Tetragonal WCuIrRh from first principles

WCuIrRh was derived from WFeIrRh (I-4m2) by replacing Fe by Cu.

Our DFT code relaxed the cell in r2SCAN, with our DFT code's soft PAW datasets, plane waves to 500 eV, Gaussian smearing of 0.1 eV. A copy was also relaxed with the hybrid HSE06 (our DFT code), PBEsol (our DFT code) and the machine-learned potential PET-OMat-S.

Computing times, on virtual CPUs of a shared AMD EPYC server
Method | k-points | One run
r2SCAN (our DFT code) | 12×12×12 | 61 s on 1 CPU
r2SCAN (GPAW) | 12×12×12 | not given
PBEsol (our DFT code) | 12×12×12 | 42 s on 1 CPU
rMGGAC (VASP) | 12×12×12 | not given
r2SCAN (our DFT code, second run) | 12×12×12 | 36 s on 1 CPU
HSE06 (our DFT code) | 10×10×10 | 70 s on 6 CPUs
PET-OMat-S | n/a | under 1 s on 1 CPU
PBEsol+DMFT (w2dynamics) | 16×16×16 | not given
One run is the wall time to compute the 4-atom cell from scratch, at fixed geometry with those k-points, plus any analysis of its bands, orbitals and charges, which differs between methods. DMFT's k-points and times are for primitive cells, which can have fewer atoms, and one run covers its bands and all the iterations of its loop.

The Fermi velocity is from interpolated bands, which at times puts it 10 to 20% too low. HSE06 tends to make a metal's bands too wide and its moments too large, so a GGA is often nearer to measurement. The density of states is a broadened average over interpolated bands, and can be 20% or more from the value at the Fermi level itself.

Property | r2SCAN | HSE06 | PBEsol | PET-OMat-S
Formation energy (eV/atom) | −0.188 | −0.223 | −0.170 | −0.173
Volume per atom (Å³) | 13.80 | 13.70 | 13.63 | 14.09
Bulk modulus (GPa) | n/a | n/a | 307 | 267
Density of states at E_F (states/eV per atom) | 0.40 | 0.33 | 0.43 | n/a
Shear modulus (GPa) | n/a | n/a | 127 | 117
Debye temperature from elasticity (K) | n/a | n/a | 387 | 373
Highest phonon at Γ (cm⁻¹) | 220 | 230 | 221 | 216
Mean Fermi velocity (10⁵ m/s) | 6.1 | 7.2 | 5.8 | n/a

It has no band gap in r2SCAN, and the states at the Fermi level are mainly W d, Rh d and Ir d. It has none in HSE06 either. Dynamical mean-field theory (PBEsol+DMFT in w2dynamics; U = 4.5 eV and J = 0.67 eV on Rh d) describes the paramagnet at 600 K. Such results depend on U and J. The paramagnet is a Fermi liquid. It has a mass enhancement of 1.0 and no large unscreened d moment.

At 0 K, r2SCAN finds no imaginary vibration at the zone centre.

The crystal is tetragonal, I-4m2 (No. 119), with a = 3.902 Å, c = 7.251 Å. Its sites are Cu 2b (0, 0, 1/2); Rh 2d (1/2, 0, 1/4); W 2a (0, 0, 0); Ir 2c (0, 1/2, 1/4).